Relaxed structures: Ta2O5

Shear strain was applied to Ta2O5 between [010] and [100]. The strain is the decrease of the right angle between them, in hundredths of a radian. Only the atoms relaxed in the strained cells.

Ta2O5 (Pbam), +1.12% shear strain between [010] and [100], relaxed in PBEsol (VASP):
{"group": "P2/m", "cell": {"a": 5.703, "b": 3.572, "c": 11.959, "beta": 90.64}, "sites": [["O", "1b", 0, 0.5, 0], ["O", "1h", 0.5, 0.5, 0.5], ["O", "2m", 0.2301, 0, 0.6125], ["O", "2m", 0.2645, 0, 0.1163], ["O", "2n", 0.0984, 0.5, 0.7648], ["O", "2n", 0.4037, 0.5, 0.2664], ["Ta", "2n", 0.1542, 0.5, 0.1432], ["Ta", "2n", 0.3415, 0.5, 0.6406]]}

Ta2O5 (Pbam), +2.25% shear strain between [010] and [100], relaxed in PBEsol (VASP):
{"group": "P2/m", "cell": {"a": 5.703, "b": 3.572, "c": 11.959, "beta": 91.29}, "sites": [["O", "1b", 0, 0.5, 0], ["O", "1h", 0.5, 0.5, 0.5], ["O", "2m", 0.2276, 0, 0.6107], ["O", "2m", 0.2615, 0, 0.1182], ["O", "2n", 0.0998, 0.5, 0.764], ["O", "2n", 0.4044, 0.5, 0.2673], ["Ta", "2n", 0.1518, 0.5, 0.1445], ["Ta", "2n", 0.3396, 0.5, 0.6393]]}

Ta2O5 (Pbam), +3.38% shear strain between [010] and [100], relaxed in PBEsol (VASP):
{"group": "P2/m", "cell": {"a": 5.704, "b": 3.572, "c": 11.96, "beta": 91.94}, "sites": [["O", "1b", 0, 0.5, 0], ["O", "1h", 0.5, 0.5, 0.5], ["O", "2m", 0.2253, 0, 0.6089], ["O", "2m", 0.2582, 0, 0.1202], ["O", "2n", 0.1015, 0.5, 0.7632], ["O", "2n", 0.4048, 0.5, 0.2681], ["Ta", "2n", 0.1491, 0.5, 0.1459], ["Ta", "2n", 0.338, 0.5, 0.6381]]}
